Relaxed structures: BaPdRhGe2

In BaPdRhGe2, one Pd atom in 5 was replaced by Ag, In or Au. All runs used one cell of 25 atoms, in which the atoms and the lattice relaxed.

BaPdRhGe2 (I-4m2), relaxed in r2SCAN:
{"group": "I-4m2", "cell": {"a": 4.162, "c": 12.723}, "sites": [["Ba", "2a", 0, 0, 0], ["Ge", "4e", 0, 0, 0.3532], ["Pd", "2c", 0, 0.5, 0.25], ["Rh", "2d", 0, 0.5, 0.75]]}

BaPdRhGe2 (I-4m2), relaxed in PBEsol:
{"group": "I-4m2", "cell": {"a": 4.173, "c": 12.025}, "sites": [["Ba", "2a", 0, 0, 0], ["Ge", "4e", 0, 0, 0.3583], ["Pd", "2c", 0, 0.5, 0.25], ["Rh", "2d", 0, 0.5, 0.75]]}

BaPdRhGe2 (I-4m2), relaxed in HSE06:
{"group": "I-4m2", "cell": {"a": 4.122, "c": 12.853}, "sites": [["Ba", "2a", 0, 0, 0], ["Ge", "4e", 0, 0, 0.3537], ["Pd", "2c", 0, 0.5, 0.25], ["Rh", "2d", 0, 0.5, 0.75]]}

Ag substituting for Pd in BaPdRhGe2 (I-4m2), 1 in 5, relaxed in r2SCAN:
{"group": "I-4", "cell": {"a": 9.52, "c": 12.197}, "sites": [["Ag", "2d", 0, 0.5, 0.75], ["Ba", "2a", 0, 0, 0], ["Ba", "8g", 0.0988, 0.6994, 0.5002], ["Ge", "4e", 0, 0, 0.3526], ["Ge", "8g", 0.0991, 0.7019, 0.1479], ["Ge", "8g", 0.1037, 0.7046, 0.8552], ["Pd", "8g", 0.1013, 0.2015, 0.2513], ["Rh", "2c", 0, 0.5, 0.25], ["Rh", "8g", 0.0983, 0.1988, 0.7502]]}

Ag substituting for Pd in BaPdRhGe2 (I-4m2), 1 in 5, relaxed in PBEsol:
{"group": "I-4", "cell": {"a": 9.488, "c": 11.678}, "sites": [["Ag", "2d", 0, 0.5, 0.75], ["Ba", "2a", 0, 0, 0], ["Ba", "8g", 0.0987, 0.7001, 0.5001], ["Ge", "4e", 0, 0, 0.3571], ["Ge", "8g", 0.0988, 0.7019, 0.1422], ["Ge", "8g", 0.1031, 0.7039, 0.8609], ["Pd", "8g", 0.1018, 0.2017, 0.251], ["Rh", "2c", 0, 0.5, 0.25], ["Rh", "8g", 0.0986, 0.1987, 0.7504]]}

Ag substituting for Pd in BaPdRhGe2 (I-4m2), 1 in 5, relaxed in HSE06:
{"group": "I-4", "cell": {"a": 9.547, "c": 11.998}, "sites": [["Ag", "2d", 0, 0.5, 0.75], ["Ba", "2a", 0, 0, 0], ["Ba", "8g", 0.0984, 0.6999, 0.5], ["Ge", "4e", 0, 0, 0.3515], ["Ge", "8g", 0.0987, 0.7025, 0.1477], ["Ge", "8g", 0.1039, 0.7042, 0.8562], ["Pd", "8g", 0.1023, 0.2022, 0.251], ["Rh", "2c", 0, 0.5, 0.25], ["Rh", "8g", 0.0978, 0.1986, 0.7506]]}

In substituting for Pd in BaPdRhGe2 (I-4m2), 1 in 5, relaxed in r2SCAN:
{"group": "I-4", "cell": {"a": 9.608, "c": 12.054}, "sites": [["Ba", "2a", 0, 0, 0], ["Ba", "8g", 0.0966, 0.7028, 0.4991], ["Ge", "4e", 0, 0, 0.3474], ["Ge", "8g", 0.0989, 0.7027, 0.1489], ["Ge", "8g", 0.1059, 0.7087, 0.8632], ["In", "2d", 0, 0.5, 0.75], ["Pd", "8g", 0.1031, 0.2027, 0.2507], ["Rh", "2c", 0, 0.5, 0.25], ["Rh", "8g", 0.0979, 0.1995, 0.7516]]}

In substituting for Pd in BaPdRhGe2 (I-4m2), 1 in 5, relaxed in PBEsol:
{"group": "I-4", "cell": {"a": 9.569, "c": 11.536}, "sites": [["Ba", "2a", 0, 0, 0], ["Ba", "8g", 0.0946, 0.7073, 0.4986], ["Ge", "4e", 0, 0, 0.3461], ["Ge", "8g", 0.0979, 0.7026, 0.1416], ["Ge", "8g", 0.1052, 0.7077, 0.8717], ["In", "2d", 0, 0.5, 0.75], ["Pd", "8g", 0.1052, 0.2044, 0.2484], ["Rh", "2c", 0, 0.5, 0.25], ["Rh", "8g", 0.0982, 0.2017, 0.7539]]}

In substituting for Pd in BaPdRhGe2 (I-4m2), 1 in 5, relaxed in HSE06:
{"group": "I-4", "cell": {"a": 9.619, "c": 11.832}, "sites": [["Ba", "2a", 0, 0, 0], ["Ba", "8g", 0.0939, 0.7065, 0.4987], ["Ge", "4e", 0, 0, 0.3403], ["Ge", "8g", 0.0983, 0.704, 0.1468], ["Ge", "8g", 0.1059, 0.7071, 0.8683], ["In", "2d", 0, 0.5, 0.75], ["Pd", "8g", 0.1063, 0.2056, 0.2478], ["Rh", "2c", 0, 0.5, 0.25], ["Rh", "8g", 0.0962, 0.2015, 0.7548]]}

Au substituting for Pd in BaPdRhGe2 (I-4m2), 1 in 5, relaxed in r2SCAN:
{"group": "I-4", "cell": {"a": 9.545, "c": 12.134}, "sites": [["Au", "2d", 0, 0.5, 0.75], ["Ba", "2a", 0, 0, 0], ["Ba", "8g", 0.0993, 0.6992, 0.5004], ["Ge", "4e", 0, 0, 0.3533], ["Ge", "8g", 0.0991, 0.7016, 0.1481], ["Ge", "8g", 0.1035, 0.7044, 0.8545], ["Pd", "8g", 0.1002, 0.2014, 0.2522], ["Rh", "2c", 0, 0.5, 0.25], ["Rh", "8g", 0.0985, 0.1983, 0.7499]]}

Au substituting for Pd in BaPdRhGe2 (I-4m2), 1 in 5, relaxed in PBEsol:
{"group": "I-4", "cell": {"a": 9.497, "c": 11.66}, "sites": [["Au", "2d", 0, 0.5, 0.75], ["Ba", "2a", 0, 0, 0], ["Ba", "8g", 0.099, 0.6998, 0.5003], ["Ge", "4e", 0, 0, 0.3578], ["Ge", "8g", 0.0993, 0.7014, 0.1425], ["Ge", "8g", 0.1032, 0.7044, 0.8606], ["Pd", "8g", 0.1002, 0.2015, 0.2516], ["Rh", "2c", 0, 0.5, 0.25], ["Rh", "8g", 0.0988, 0.1988, 0.7502]]}

Au substituting for Pd in BaPdRhGe2 (I-4m2), 1 in 5, relaxed in HSE06:
{"group": "I-4", "cell": {"a": 9.586, "c": 11.917}, "sites": [["Au", "2d", 0, 0.5, 0.75], ["Ba", "2a", 0, 0, 0], ["Ba", "8g", 0.0989, 0.6998, 0.5001], ["Ge", "4e", 0, 0, 0.3515], ["Ge", "8g", 0.099, 0.7025, 0.1486], ["Ge", "8g", 0.1039, 0.7034, 0.8554], ["Pd", "8g", 0.1015, 0.2023, 0.2516], ["Rh", "2c", 0, 0.5, 0.25], ["Rh", "8g", 0.0973, 0.1985, 0.7505]]}
